Hf2ZrS4TeSe (Cm)

Hf2ZrS4TeSe was built from Hf2ZrS4Se2 (C2/m; itself made from HfS2 by substitution) by replacing 50% of the Se by Te in an ordered pattern.

How was it computed?
Our DFT code relaxed the cell in PBE+D3(BJ), with our DFT code's soft PAW datasets, plane waves to 420 eV, Gaussian smearing of 0.02 eV. That geometry also served for G0W0@PBEsol (VASP).

Computing times, on virtual CPUs of a shared Intel Xeon (Granite Rapids) server
Method | k-points | One run
PBE+D3(BJ) (our DFT code) | 5×5×5 | 2.4 min on 1 CPU
r2SCAN+D3(BJ) (our DFT code) | 5×5×5 | 2.3 min on 2 CPUs
HSE06@PBE (GPAW) | 3×3×3 | not given
G0W0@PBEsol (VASP) | 2×2×2 | not given
One run is the wall time to compute the 9-atom cell from scratch, at fixed geometry with those k-points, plus any analysis of its bands, orbitals and charges, which differs between methods.

The G0W0@PBEsol gap is rough, as its k-mesh is coarse. Spin-orbit coupling is left out of the properties listed below, though the crystal holds Te. The formation energy's elemental references include the S8 molecule.

What does the calculation predict?
Property | Method and value
Band gap (eV) | PBE+D3(BJ) gives 0.35, G0W0@PBEsol gives 0.97
Formation energy (eV/atom) | PBE+D3(BJ) gives −1.472
Volume per atom (Å³) | PBE+D3(BJ) gives 23.94
Bulk modulus (GPa) | PBE+D3(BJ) gives 33

In PBE+D3(BJ) the gap is indirect; the valence edge is mainly S p, Te p and Se p; the conduction edge is mainly Hf d and Zr d. The machine-learned potential PET-OMAD-S+D3(BJ) disagrees on the volume per atom, giving 22.20 Å³.

What is known of its stability?
At 0 K, PBE+D3(BJ) finds no imaginary vibration at the zone centre.

Where are the atoms?
data_Hf2ZrS4TeSe
_symmetry_space_group_name_H-M 'Cm'
_symmetry_Int_Tables_number 8
_cell_length_a 6.369
_cell_length_b 11.045
_cell_length_c 6.13
_cell_angle_alpha 90
_cell_angle_beta 92.22
_cell_angle_gamma 90
loop_
_atom_site_label
_atom_site_fract_x
_atom_site_fract_y
_atom_site_fract_z
S1 0.3226 0.1668 0.7703
S2 0.179 0.3344 0.2375
Te1 0.8252 0 0.6982
Se1 0.1696 0 0.2675
Zr1 0.4965 0 0.006
Hf1 0.0028 0.1722 0.0063